Relaxed structures: TiRu6Si5

In TiRu6Si5, every Ti atom was replaced by Zr or Nb. Each began in the structure of TiRu6Si5, and the atoms and the lattice relaxed within its symmetry.

TiRu6Si5 (Cmmm), relaxed in HSE03:
{"group": "Cmmm", "cell": {"a": 4.128, "b": 12.434, "c": 5.846}, "sites": [["Ru", "4l", 0, 0.5, 0.258], ["Ru", "8n", 0, 0.1694, 0.2535], ["Si", "2d", 0, 0, 0.5], ["Si", "4i", 0, 0.3358, 0], ["Si", "4j", 0, 0.3332, 0.5], ["Ti", "2a", 0, 0, 0]]}

ZrRu6Si5 (Cmmm), relaxed in PBEsol:
{"group": "Cmmm", "cell": {"a": 4.191, "b": 12.558, "c": 5.949}, "sites": [["Ru", "4l", 0, 0.5, 0.2664], ["Ru", "8n", 0, 0.1721, 0.257], ["Si", "2d", 0, 0, 0.5], ["Si", "4i", 0, 0.3333, 0], ["Si", "4j", 0, 0.3338, 0.5], ["Zr", "2a", 0, 0, 0]]}

ZrRu6Si5 (Cmmm), relaxed in HSE03:
{"group": "Cmmm", "cell": {"a": 4.185, "b": 12.55, "c": 5.938}, "sites": [["Ru", "4l", 0, 0.5, 0.2662], ["Ru", "8n", 0, 0.172, 0.2571], ["Si", "2d", 0, 0, 0.5], ["Si", "4i", 0, 0.3323, 0], ["Si", "4j", 0, 0.3339, 0.5], ["Zr", "2a", 0, 0, 0]]}

ZrRu6Si5 (Cmmm), relaxed in HSE06:
{"group": "Cmmm", "cell": {"a": 4.182, "b": 12.54, "c": 5.932}, "sites": [["Ru", "4l", 0, 0.5, 0.2662], ["Ru", "8n", 0, 0.172, 0.2571], ["Si", "2d", 0, 0, 0.5], ["Si", "4i", 0, 0.3323, 0], ["Si", "4j", 0, 0.3339, 0.5], ["Zr", "2a", 0, 0, 0]]}

NbRu6Si5 (Cmmm), relaxed in PBEsol:
{"group": "Cmmm", "cell": {"a": 4.167, "b": 12.503, "c": 5.947}, "sites": [["Nb", "2a", 0, 0, 0], ["Ru", "4l", 0, 0.5, 0.2629], ["Ru", "8n", 0, 0.1701, 0.2551], ["Si", "2d", 0, 0, 0.5], ["Si", "4i", 0, 0.3351, 0], ["Si", "4j", 0, 0.3334, 0.5]]}

NbRu6Si5 (Cmmm), relaxed in HSE03:
{"group": "Cmmm", "cell": {"a": 4.168, "b": 12.5, "c": 5.932}, "sites": [["Nb", "2a", 0, 0, 0], ["Ru", "4l", 0, 0.5, 0.2612], ["Ru", "8n", 0, 0.1697, 0.2547], ["Si", "2d", 0, 0, 0.5], ["Si", "4i", 0, 0.334, 0], ["Si", "4j", 0, 0.3332, 0.5]]}

NbRu6Si5 (Cmmm), relaxed in HSE06:
{"group": "Cmmm", "cell": {"a": 4.169, "b": 12.497, "c": 5.923}, "sites": [["Nb", "2a", 0, 0, 0], ["Ru", "4l", 0, 0.5, 0.2603], ["Ru", "8n", 0, 0.1695, 0.2546], ["Si", "2d", 0, 0, 0.5], ["Si", "4i", 0, 0.3338, 0], ["Si", "4j", 0, 0.333, 0.5]]}
